Na2Ag2Al (Immm)

This crystal was built from Sr2Ag2Al (Immm) by replacing Sr by Na.

How was it computed?
The DFT code relaxed the cell in r2SCAN, with the DFT code's soft PAW datasets, plane waves to 500 eV, Gaussian smearing of 0.1 eV. A copy was also relaxed with the hybrid HSE06, PBEsol and the machine-learned potential PET-OMAD-S.

Computing times, on virtual CPUs of a shared AMD EPYC server
Method | k-points | One run
r2SCAN | 11×11×11 | 78 s on 1 CPU
PBEsol | 11×11×11 | 44 s on 1 CPU
r2SCAN+SOC | 11×11×11 | 72 s on 4 CPUs
HSE06 | 9×9×9 | 56 s on 8 CPUs
HSE12s | 9×9×9 | 61 s on 8 CPUs
PET-OMAD-S | n/a | under 1 s on 1 CPU
One run is the wall time to compute the 5-atom cell from scratch, at fixed geometry with those k-points, plus any analysis of its bands, orbitals and charges, which differs between methods.

HSE06 tends to make a metal's bands too wide and its moments too large, so a GGA is often nearer to measurement. The density of states is a broadened average over interpolated bands, and can be 20% or more from the value at the Fermi level itself.

Where are the atoms?
The crystal is orthorhombic (Immm). Its primitive cell in extended XYZ format, in Å:
5
Lattice="-2.1653 2.804 4.7408 2.1653 -2.804 4.7408 2.1653 2.804 -4.7408" pbc="T T T"
Al 2.165 0 0
Na 0 0 2.86
Na 0 0 6.622
Ag 0 1.427 0
Ag 0 4.181 0

What does the calculation predict?
Property | r2SCAN | HSE06 | PBEsol | PET-OMAD-S
Formation energy (eV/atom) | 0.011 | 0.026 | 0.027 | 0.031
Volume per atom (Å³) | 23.03 | 23.81 | 22.64 | 22.53
Bulk modulus (GPa) | n/a | 29 | 34 | 33
Density of states at E_F (states/eV per atom) | 0.40 | 0.35 | 0.41 | n/a
Shear modulus (GPa) | n/a | 11 | 13 | 14
Debye temperature from elasticity (K) | n/a | 191 | 208 | 211
Highest phonon at Γ (cm⁻¹) | 298 | 288 | 305 | 296

It has no band gap in r2SCAN. It has none in HSE06 or HSE12s either.

What is known of its stability?
At 0 K, r2SCAN finds no imaginary vibration at the zone centre.